Computed properties of Pt4TiSi3 (Cmm2)

This crystal was derived from Ni4GeSi3 (Cmm2; itself made from NiSi by substitution) by replacing Ge by Ti, then replacing Ni by Pt.

Method
We optimised the atoms and lattice with plane-wave r2SCAN in our DFT code, keeping the symmetry. We then ran the hybrid HSE06 (our DFT code) on the result. For comparison we relaxed it with PBEsol (our DFT code) and the machine-learned potential PET-OMat-S.

Computing times, on virtual CPUs of a shared AMD EPYC server
Method | k-points | One run
r2SCAN (our DFT code) | 9×9×8 | 2 min on 1 CPU
r2SCAN (VASP) | 9×9×8 | not given
PBEsol (our DFT code) | 9×9×8 | 85 s on 1 CPU
r2SCAN (our DFT code, second run) | 9×9×8 | 60 s on 1 CPU
HSE06 (our DFT code) | 7×7×7 | 63 s on 6 CPUs
HSE03 (our DFT code) | 7×7×7 | 65 s on 6 CPUs
PET-OMat-S | n/a | 1.2 s on 1 CPU
One run is the wall time to compute the 8-atom cell from scratch, at fixed geometry with those k-points, plus any analysis of its bands, orbitals and charges, which differs between methods.

The cell's proportions changed by 47% as it relaxed. A machine-learned potential finds that this structure, once disturbed, distorts and gains at least 70 meV per atom. HSE06 tends to make a metal's bands too wide and its moments too large, so a GGA is often nearer to measurement. The density of states is a broadened average over interpolated bands, and can be 20% or more from the value at the Fermi level itself.

Structure
data_Pt4TiSi3
_symmetry_space_group_name_H-M 'Cmm2'
_symmetry_Int_Tables_number 35
_cell_length_a 6.719
_cell_length_b 6.953
_cell_length_c 5.127
_cell_angle_alpha 90
_cell_angle_beta 90
_cell_angle_gamma 90
loop_
_atom_site_label
_atom_site_fract_x
_atom_site_fract_y
_atom_site_fract_z
Si1 0.25 0.25 0.8307
Si2 0 0.5 0.1742
Pt1 0 0 0.6676
Pt2 0.25 0.25 0.3316
Pt3 0 0.5 0.686
Ti1 0 0 0.1476

Stability
At 0 K, PET-OMat-S finds it unstable, with imaginary vibration at the zone centre (down to 48i cm⁻¹).

Properties
Property | r2SCAN | HSE06 | PBEsol | PET-OMat-S
Formation energy (eV/atom) | −0.598 | n/a | −0.630 | −0.588
Volume per atom (Å³) | 14.97 | n/a | 14.72 | 15.30
Density of states within 0.4 eV of E_F (states/eV per atom) | 0.35 | 0.20 | 0.41 | n/a

It has no band gap in r2SCAN. It has none in HSE06 or HSE03 either.